Orthorhombic TaW2O8 from first principles

TaW2O8 was derived from NbW2O8 (Cmmm; itself made from W3O8 by substitution) by replacing Nb by Ta.

We optimised the atoms and lattice with plane-wave PBE in VASP, keeping the symmetry. For comparison we relaxed it with the machine-learned potential CHGNet 0.3.0.

Computing times, on virtual CPUs of a shared server
Method | k-points | One run
PBE (VASP) | 6×6×9 | 3.1 min on 2 CPUs
CHGNet 0.3.0 | n/a | under 1 s on 1 CPU
One run is the wall time to compute the 11-atom cell from scratch, at fixed geometry with those k-points, plus any analysis of its bands, orbitals and charges, which differs between methods.

A machine-learned potential finds that this structure, once disturbed, distorts and gains at least 14 meV per atom. The density of states is a broadened average over interpolated bands, and can be 20% or more from the value at the Fermi level itself. The k-mesh alone can make changes of about 3% in the density of states, so its trend here is hardly resolved.

The crystal is orthorhombic (Cmmm). Its primitive cell in extended XYZ format, in Å:
11
Lattice="3.2513 -5.2373 0 3.2513 5.2373 0 0 0 3.8412" pbc="T T T"
O 1.239 -1.565 0
O 5.263 1.565 0
O 1.239 1.565 0
O 5.263 -1.565 0
O 3.251 0 0
O 0 0 1.921
O 3.251 1.988 1.921
O 3.251 -1.988 1.921
Ta 0 0 0
W 3.251 -1.939 0
W 3.251 1.939 0

At 0 K, CHGNet 0.3.0 finds it unstable, with imaginary vibration at the zone centre (down to 134i cm⁻¹).

Formation energy (eV/atom): PBE gives −2.306
Volume per atom (Å³): PBE gives 11.89, CHGNet 0.3.0 gives 12.18
Bulk modulus (GPa): CHGNet 0.3.0 gives 237
Density of states within 0.4 eV of E_F (states/eV per atom): PBE gives 0.14

It has no band gap in PBE, and the states at the Fermi level are mainly W d.